Computed properties of YInGa2N4 (I-4)

The starting structure is that of InAlN2 (I-42d), with half of the In replaced by Y and Al replaced by Ga in one ordered arrangement.

We optimised the atoms and lattice with plane-wave r2SCAN in VASP, keeping the symmetry. We then ran the hybrid PBE0@PBE (GPAW) and PBEsol+SOC (GPAW) on the result. For comparison we relaxed it with PBEsol (Quantum ESPRESSO).

Computing times, on virtual CPUs of a shared Intel Xeon server
Method | k-points | One run
r2SCAN (VASP) | 8×8×8 | not given
PBEsol (Quantum ESPRESSO) | 8×8×8 | not given
PBEsol+SOC (GPAW) | 8×8×8 | 3.7 min on 4 CPUs
SCAN (VASP) | 8×8×8 | not given
PBE0@PBE (GPAW) | 4×4×4 | 3.6 min on 4 CPUs
One run is the wall time to compute the 8-atom cell from scratch, at fixed geometry with those k-points, plus any analysis of its bands, orbitals and charges, which differs between methods.

The PBE0@PBE k-mesh misses a band edge, which was reached by a step of 0.09 eV along the r2SCAN bands.

{"space_group": "I-4 (No. 82)", "abc_angstrom": [4.895, 4.895, 9.289], "angles": [90, 90, 90], "sites": [["N", "8g", 0.2075, 0.2561, 0.1224], ["Ga", "2c", 0, 0.5, 0.25], ["Ga", "2a", 0, 0, 0], ["Y", "2d", 0.5, 0, 0.25], ["In", "2b", 0, 0, 0.5]]}

Y has 4 N at 2.24 Å; In has 4 N at 2.18 Å; Ga has 4 N at 1.97 Å.

At 0 K, the machine-learned potential PET-OMat-S+D3(BJ) finds no imaginary vibration in a supercell of 64 atoms.

Property | Method and value
Band gap (eV) | r2SCAN gives 1.68, PBE0@PBE gives 3.02, PBEsol gives 1.32, PBEsol+SOC gives 1.28
Formation energy (eV/atom) | r2SCAN gives −0.731, PBEsol gives −0.644
Volume per atom (Å³) | r2SCAN gives 13.91, PBEsol gives 13.78
Harmonic-mean electron mass (m_e) | r2SCAN gives 0.213
Harmonic-mean hole mass (m_e) | r2SCAN gives 1.30

In r2SCAN the gap is indirect; the valence edge is mainly N p.